Crystal record: MgY4In3 (I4/mmm)

The starting structure is a calculated one from the Alexandria database (agm005927191).

We optimised the atoms and lattice with plane-wave r2SCAN, keeping the symmetry. We then ran the hybrid HSE06 on the result. For comparison we relaxed it with PBEsol and the machine-learned potential PET-MAD-S 1.6.

Computing times, on virtual CPUs of a shared AMD EPYC server
Method | k-points | One run
r2SCAN | 7×7×7 | 53 s on 1 CPU
PBEsol | 7×7×7 | 48 s on 1 CPU
r2SCAN (second run) | 7×7×7 | 41 s on 1 CPU
HSE06 | 7×7×7 | 97 s on 8 CPUs
PET-MAD-S 1.6 | n/a | under 1 s on 1 CPU
One run is the wall time to compute the 8-atom cell from scratch, at fixed geometry with those k-points, plus any analysis of its bands, orbitals and charges, which differs between methods.

HSE06 tends to make a metal's bands too wide and its moments too large, so a GGA is often nearer to measurement. The density of states is a broadened average over interpolated bands, and can be 20% or more from the value at the Fermi level itself.

Tetragonal, I4/mmm (No. 139), with a = 5.304 Å, c = 15.088 Å
Mg 2a (0, 0, 0)
Y 8g (0, 1/2, 0.1255)
In 2b (0, 0, 1/2), 4e (0, 0, 0.2462)

Property | r2SCAN | HSE06 | PBEsol | PET-MAD-S 1.6
Formation energy (eV/atom) | −0.535 | n/a | −0.475 | −0.532
Volume per atom (Å³) | 26.53 | n/a | 25.55 | 26.63
Bulk modulus (GPa) | n/a | n/a | 60 | 53
Density of states at E_F (states/eV per atom) | 0.57 | 0.44 | 0.66 | n/a
Shear modulus (GPa) | n/a | n/a | 28 | 22
Debye temperature from elasticity (K) | n/a | n/a | 244 | 219
Highest phonon at Γ (cm⁻¹) | n/a | n/a | 235 | 216

It has no band gap in r2SCAN, and the states at the Fermi level are mainly Y d. It has none in HSE06 either.

At 0 K, PBEsol finds no imaginary vibration at the zone centre.